Relaxed structures: KHO

One point defect at a time was put into KHO: O vacancy; He interstitial; Cu interstitial. The perfect cell has 24 atoms. Its lattice was held, and the atoms relaxed.

KHO (P21/c), relaxed in HSE06 (our DFT code):
{"group": "P2_1/c", "cell": {"a": 5.736, "b": 3.96, "c": 7.93, "beta": 110.45}, "sites": [["H", "4e", 0.4259, 0.1249, 0.2317], ["K", "4e", 0.2156, 0.7488, 0.9297], ["O", "4e", 0.2831, 0.2268, 0.6981]]}

KHO (P21/c), relaxed in WC (SIESTA):
{"group": "P2_1/c", "cell": {"a": 5.402, "b": 3.911, "c": 7.824, "beta": 111.33}, "sites": [["H", "4e", 0.4492, 0.589, 0.7373], ["K", "4e", 0.2229, 0.2499, 0.9309], ["O", "4e", 0.306, 0.728, 0.2024]]}

A neutral O vacancy in KHO (P21/c), 24-atom cell, relaxed in HSE06 (our DFT code):
23
Lattice="-5.734 3.9599 -0.1351 -5.734 -3.9599 -0.1351 2.7889 0 7.498" pbc="T T T"
K -7.106 1.017 0.349
K -1.415 1.076 0.456
O -4.691 -2.894 1.401
O -4.631 1.134 1.374
H -9.685 0.501 1.529
H -3.923 0.527 1.63
H -3.226 -1.485 1.929
H -3.198 2.523 1.927
O -8.213 -0.85 2.062
O -2.529 -0.86 2.166
K -5.789 2.958 3.018
K -5.762 -0.956 3.053
K -2.951 -2.9 4.218
K -3 1.02 4.161
O -6.181 0.889 5.007
H -0.426 0.914 5.147
H -5.458 1.454 5.305
H -4.574 -0.659 5.662
H 1.03 -0.404 5.723
O -4.019 2.939 5.878
O -3.708 -0.921 5.989
K -7.232 -0.951 6.734
K -1.381 -1.014 6.951

A neutral O vacancy in KHO (P21/c), 24-atom cell, relaxed in PBEsol (our DFT code):
23
Lattice="-5.4885 3.9344 -0.0665 -5.4885 -3.9344 -0.0665 2.5829 0 7.3561" pbc="T T T"
K -6.831 1.017 0.436
K -1.381 1.082 0.445
O -4.355 1.124 1.419
O -4.427 -2.877 1.461
H -9.208 0.403 1.652
H -3.695 0.422 1.677
H -3.186 -1.571 1.915
H -3.137 2.409 1.914
O -7.954 -0.843 2.118
O -2.522 -0.87 2.153
K -5.542 2.93 3.029
K -5.514 -0.957 3.11
K -2.93 1.015 4.124
K -2.907 -2.86 4.202
O -5.883 0.884 5.039
H -0.412 0.839 5.082
H -5.219 1.566 5.318
H -4.525 -0.43 5.605
H 0.83 -0.328 5.591
O -3.991 2.931 5.812
O -3.712 -0.887 5.926
K -6.948 -0.953 6.716
K -1.399 -1.011 6.875

A neutral O vacancy in KHO (P21/c), 24-atom cell, relaxed in r2SCAN (our DFT code):
23
Lattice="-5.5964 3.9672 -0.1084 -5.5964 -3.9672 -0.1084 2.6894 0 7.3959" pbc="T T T"
K -6.966 1.026 0.379
K -1.408 1.085 0.446
O -4.553 -2.914 1.407
O -4.489 1.12 1.377
H -9.428 0.456 1.563
H -3.803 0.478 1.634
H -3.184 -1.534 1.912
H -3.149 2.484 1.912
O -8.05 -0.862 2.079
O -2.504 -0.882 2.153
K -5.63 2.958 3.014
K -5.598 -0.959 3.056
K -2.965 1.027 4.112
K -2.924 -2.896 4.18
O -6.014 0.898 4.987
H -0.412 0.904 5.089
H -5.322 1.514 5.278
H -4.53 -0.557 5.601
H 0.939 -0.362 5.636
O -3.988 2.96 5.814
O -3.687 -0.903 5.926
K -7.061 -0.959 6.685
K -1.361 -1.02 6.88

A neutral O vacancy in KHO (P21/c), 24-atom cell, relaxed in r2SCAN+D3(BJ) (our DFT code):
23
Lattice="-5.5343 3.9412 -0.0971 -5.5343 -3.9412 -0.0971 2.6463 0 7.322" pbc="T T T"
K -6.896 1.023 0.392
K -1.397 1.078 0.439
O -4.494 -2.9 1.406
O -4.431 1.106 1.374
H -9.312 0.433 1.569
H -3.752 0.455 1.631
H -3.16 -1.541 1.896
H -3.123 2.449 1.897
O -7.968 -0.862 2.075
O -2.486 -0.882 2.136
K -5.565 2.938 3.001
K -5.529 -0.96 3.054
K -2.904 -2.875 4.146
K -2.931 1.024 4.077
O -5.945 0.901 4.962
H -0.414 0.89 5.048
H -5.261 1.53 5.244
H -4.512 -0.504 5.549
H 0.902 -0.34 5.575
O -3.964 2.949 5.758
O -3.685 -0.895 5.864
K -6.982 -0.962 6.631
K -1.363 -1.012 6.817

A neutral He interstitial in KHO (P21/c), 24-atom cell, relaxed in HSE06 (our DFT code):
25
Lattice="-5.734 3.9599 -0.1351 -5.734 -3.9599 -0.1351 2.7889 0 7.498" pbc="T T T"
K -7.176 0.988 0.344
K -1.433 1 0.479
O -4.68 -2.898 1.364
O -4.676 1.089 1.365
H -9.683 0.482 1.484
H -3.959 0.495 1.631
H -3.239 -1.506 1.909
H -3.224 2.464 1.894
O -8.265 -0.896 2.066
O -2.536 -0.874 2.11
K -5.709 2.992 2.969
K -5.767 -0.993 3.056
K -2.978 -3.041 4.186
K -2.979 1.05 4.157
He -1.806 -0.994 4.617
O -6.144 0.822 5.031
O -0.391 0.926 5.168
H -5.43 -2.427 5.326
H -5.481 1.47 5.298
H -4.713 -0.493 5.631
H 0.997 -0.482 5.737
O -4.003 -1.075 5.94
O -4.017 2.885 5.865
K -7.234 -1.004 6.721
K -1.467 -0.973 6.985

A neutral He interstitial in KHO (P21/c), 24-atom cell, relaxed in PBEsol (our DFT code):
25
Lattice="-5.4885 3.9344 -0.0665 -5.4885 -3.9344 -0.0665 2.5829 0 7.3561" pbc="T T T"
K -6.9 0.98 0.414
K -1.4 0.995 0.486
O -4.411 -2.884 1.423
O -4.413 1.08 1.421
H -9.208 0.378 1.606
H -3.734 0.396 1.68
H -3.188 -1.587 1.894
H -3.178 2.35 1.88
O -8.002 -0.9 2.101
O -2.524 -0.878 2.103
K -5.482 2.971 2.993
K -5.524 -0.985 3.087
K -2.916 -3.022 4.149
K -2.924 1.049 4.13
He -1.78 -0.984 4.573
O -5.869 0.831 5.048
O -0.375 0.931 5.115
H -5.194 -2.327 5.34
H -5.243 1.557 5.31
H -4.647 -0.399 5.573
H 0.802 -0.378 5.606
O -4.011 2.872 5.802
O -3.975 -1.07 5.878
K -6.983 -0.995 6.714
K -1.468 -0.97 6.905

A neutral He interstitial in KHO (P21/c), 24-atom cell, relaxed in r2SCAN (our DFT code):
25
Lattice="-5.5964 3.9672 -0.1084 -5.5964 -3.9672 -0.1084 2.6894 0 7.3959" pbc="T T T"
K -7.026 0.991 0.366
K -1.423 1.002 0.478
O -4.54 -2.919 1.371
O -4.538 1.076 1.374
H -9.425 0.435 1.517
H -3.84 0.45 1.639
H -3.193 -1.554 1.892
H -3.178 2.423 1.876
O -8.096 -0.915 2.068
O -2.507 -0.9 2.106
K -5.561 2.992 2.971
K -5.614 -0.994 3.05
K -2.939 -3.035 4.135
K -2.948 1.049 4.119
He -1.786 -0.985 4.57
O -5.996 0.85 5
O -0.392 0.941 5.11
H -5.307 -2.396 5.293
H -5.35 1.524 5.269
H -4.654 -0.451 5.573
H 0.914 -0.435 5.651
O -3.985 2.907 5.809
O -3.963 -1.065 5.877
K -7.073 -1.004 6.678
K -1.442 -0.983 6.91

A neutral He interstitial in KHO (P21/c), 24-atom cell, relaxed in r2SCAN+D3(BJ) (our DFT code):
25
Lattice="-5.5343 3.9412 -0.0971 -5.5343 -3.9412 -0.0971 2.6463 0 7.322" pbc="T T T"
K -6.95 0.985 0.374
K -1.41 0.995 0.475
O -4.481 -2.905 1.372
O -4.479 1.063 1.376
H -9.31 0.413 1.524
H -3.786 0.428 1.637
H -3.169 -1.562 1.877
H -3.155 2.389 1.859
O -8.014 -0.914 2.054
O -2.488 -0.901 2.09
K -5.551 -0.988 3.034
K -5.5 2.97 2.957
K -2.917 -3.015 4.097
K -2.927 1.043 4.086
He -1.777 -0.977 4.529
O -5.934 0.854 4.969
O -0.393 0.94 5.069
H -5.292 1.534 5.235
H -5.249 -2.364 5.259
H -4.626 -0.43 5.523
H 0.877 -0.412 5.593
O -3.938 -1.053 5.82
O -3.965 2.894 5.758
K -7.007 -0.997 6.631
K -1.437 -0.978 6.849

A neutral Cu interstitial in KHO (P21/c), 24-atom cell, spin-polarized, relaxed in HSE06 (our DFT code):
25
Lattice="-5.734 3.9599 -0.1351 -5.734 -3.9599 -0.1351 2.7889 0 7.498" pbc="T T T"
K -7.283 0.755 0.13
K -7.045 -2.387 0.259
H -1.808 -0.773 0.589
O -4.813 1.009 1.197
O -4.623 -2.654 1.294
H -9.699 0.63 1.362
H -4.043 0.485 1.461
H -3.371 -1.385 1.746
O -8.356 -0.839 1.896
H -3.329 2.482 1.875
O -2.674 -0.767 2.033
K -5.832 3.115 2.462
K -5.76 -0.865 3.006
K -2.898 -2.774 3.851
K -2.81 0.979 3.949
H -5.713 1.446 4.912
O -0.347 0.902 5.017
H -5.434 -2.377 5.125
O -6.386 0.759 5.066
H -4.793 -0.38 5.38
O -4.033 -0.961 5.54
Cu 1.029 -0.619 5.53
K -7.339 -1.034 6.672
K -1.565 -0.952 6.729
O -4.094 3.149 7.217

A neutral Cu interstitial in KHO (P21/c), 24-atom cell, spin-polarized, relaxed in r2SCAN (our DFT code):
25
Lattice="-5.5964 3.9672 -0.1084 -5.5964 -3.9672 -0.1084 2.6894 0 7.3959" pbc="T T T"
K -7.138 0.758 0.164
K -6.929 -2.399 0.28
H -1.786 -0.782 0.649
O -4.653 1.025 1.195
O -4.507 -2.677 1.263
H -9.478 0.585 1.387
H -3.916 0.447 1.465
H -3.33 -1.44 1.726
H -3.303 2.439 1.825
O -8.228 -0.854 1.919
O -2.66 -0.795 2.043
K -5.687 3.107 2.489
K -5.632 -0.87 2.978
K -2.874 -2.785 3.818
K -2.787 0.988 3.909
H -5.53 1.536 4.891
O -6.205 0.824 5.003
O -0.312 0.901 4.953
H -5.276 -2.359 5.087
H -4.742 -0.331 5.311
O -4.011 -0.958 5.478
Cu 1.028 -0.618 5.499
K -7.152 -1.011 6.606
K -1.566 -0.942 6.635
O -4.012 3.147 7.211

A neutral Cu interstitial in KHO (P21/c), 24-atom cell, spin-polarized, relaxed in r2SCAN+D3(BJ) (our DFT code):
25
Lattice="-5.5343 3.9412 -0.0971 -5.5343 -3.9412 -0.0971 2.6463 0 7.322" pbc="T T T"
K -7.064 0.749 0.18
K -6.866 -2.38 0.283
H -1.768 -0.78 0.67
O -4.595 1.019 1.196
O -4.456 -2.665 1.25
H -9.378 0.56 1.39
H -3.867 0.429 1.465
H -3.313 -1.451 1.712
H -3.295 2.403 1.807
O -8.168 -0.856 1.918
O -2.649 -0.796 2.03
K -5.632 3.083 2.495
K -5.586 -0.866 2.952
K -2.854 -2.768 3.787
K -2.764 0.986 3.878
O -0.304 0.903 4.911
H -5.449 1.551 4.854
H -5.208 -2.326 5.048
O -6.131 0.842 4.951
H -4.712 -0.31 5.257
O -3.987 -0.946 5.424
Cu 1.031 -0.619 5.453
K -7.071 -1.004 6.55
K -1.56 -0.928 6.569
O -3.967 3.125 7.175

A neutral Cu interstitial in KHO (P21/c), 24-atom cell, spin-polarized, relaxed in WC (SIESTA):
25
Lattice="-5.4023 3.911 -0.0379 -5.4023 -3.911 -0.0379 2.505 0 7.3062" pbc="T T T"
O -6.49 3.092 -0.015
K -6.856 0.726 0.234
K -6.752 -2.369 0.368
H -1.805 -0.794 0.789
O -4.311 -2.63 1.308
O -4.383 1.053 1.27
H -3.689 0.361 1.535
H -9.117 0.495 1.497
H -3.315 -1.544 1.72
H -3.298 2.335 1.764
O -8.072 -0.813 1.965
O -2.641 -0.811 2.033
K -5.491 3.075 2.565
K -5.485 -0.851 2.999
K -2.828 -2.747 3.825
K -2.786 0.989 3.89
O -0.328 0.932 4.882
O -5.961 0.816 5.028
H -5.307 1.601 4.953
H -5.086 -2.224 5.108
H -4.734 -0.269 5.303
O -4.011 -0.976 5.464
Cu 0.913 -0.57 5.491
K -6.991 -0.983 6.634
K -1.596 -0.914 6.606
